Relaxed structures: Pb3SnSeTe3

In Pb3SnSeTe3, one Pb atom in 12 (next to 1 Se and 5 Te) was replaced by In, Sb or Bi. All runs used one cell of 32 atoms, in which the atoms and the lattice relaxed.

Pb3SnSeTe3 (P4/mmm), relaxed in PBE:
{"group": "P4/mmm", "cell": {"a": 4.561, "c": 12.827}, "sites": [["Pb", "1b", 0, 0, 0.5], ["Pb", "2h", 0.5, 0.5, 0.2595], ["Se", "1d", 0.5, 0.5, 0.5], ["Sn", "1a", 0, 0, 0], ["Te", "1c", 0.5, 0.5, 0], ["Te", "2g", 0, 0, 0.2465]]}

In substituting for Pb (next to 1 Se and 5 Te) in Pb3SnSeTe3 (P4/mmm), 1 in 12, relaxed in PBE:
{"group": "I4mm", "cell": {"a": 9.091, "c": 25.678}, "sites": [["In", "2a", 0, 0, 0.6197], ["Pb", "2a", 0, 0, 0.1213], ["Pb", "2a", 0, 0, 0.3822], ["Pb", "2a", 0, 0, 0.8779], ["Pb", "4b", 0, 0.5, 0.1208], ["Pb", "4b", 0, 0.5, 0.38], ["Pb", "8c", 0.2496, 0.2496, 0.0002], ["Se", "2a", 0, 0, 0.5005], ["Se", "2a", 0, 0, 0.9998], ["Se", "4b", 0, 0.5, 0.4997], ["Sn", "8c", 0.2498, 0.2498, 0.7498], ["Te", "2a", 0, 0, 0.2507], ["Te", "2a", 0, 0, 0.7502], ["Te", "4b", 0, 0.5, 0.25], ["Te", "8c", 0.2477, 0.2477, 0.6262], ["Te", "8c", 0.2497, 0.2497, 0.3729]]}

Sb substituting for Pb (next to 1 Se and 5 Te) in Pb3SnSeTe3 (P4/mmm), 1 in 12, relaxed in PBE:
{"group": "I4mm", "cell": {"a": 9.109, "c": 25.631}, "sites": [["Pb", "2a", 0, 0, 0.1216], ["Pb", "2a", 0, 0, 0.3789], ["Pb", "2a", 0, 0, 0.8805], ["Pb", "4b", 0, 0.5, 0.1196], ["Pb", "4b", 0, 0.5, 0.3782], ["Pb", "8c", 0.2497, 0.2497, 0.4997], ["Sb", "2a", 0, 0, 0.6225], ["Se", "2a", 0, 0, 0.5064], ["Se", "2a", 0, 0, 0.9996], ["Se", "4b", 0, 0.5, 0.5], ["Sn", "8c", 0.2499, 0.2499, 0.7505], ["Te", "2a", 0, 0, 0.2509], ["Te", "2a", 0, 0, 0.7457], ["Te", "4b", 0, 0.5, 0.2499], ["Te", "8c", 0.2443, 0.2443, 0.6261], ["Te", "8c", 0.25, 0.25, 0.8733]]}

Bi substituting for Pb (next to 1 Se and 5 Te) in Pb3SnSeTe3 (P4/mmm), 1 in 12, relaxed in PBE:
{"group": "I4mm", "cell": {"a": 9.125, "c": 25.669}, "sites": [["Bi", "2a", 0, 0, 0.6226], ["Pb", "2a", 0, 0, 0.1217], ["Pb", "2a", 0, 0, 0.3787], ["Pb", "2a", 0, 0, 0.8812], ["Pb", "4b", 0, 0.5, 0.1193], ["Pb", "4b", 0, 0.5, 0.3779], ["Pb", "8c", 0.25, 0.25, 0.4995], ["Se", "2a", 0, 0, 0.5041], ["Se", "2a", 0, 0, 0.9998], ["Se", "4b", 0, 0.5, 0.4999], ["Sn", "8c", 0.2497, 0.2497, 0.2508], ["Te", "2a", 0, 0, 0.2507], ["Te", "2a", 0, 0, 0.7475], ["Te", "4b", 0, 0.5, 0.2499], ["Te", "8c", 0.2472, 0.2472, 0.6262], ["Te", "8c", 0.2499, 0.2499, 0.8734]]}
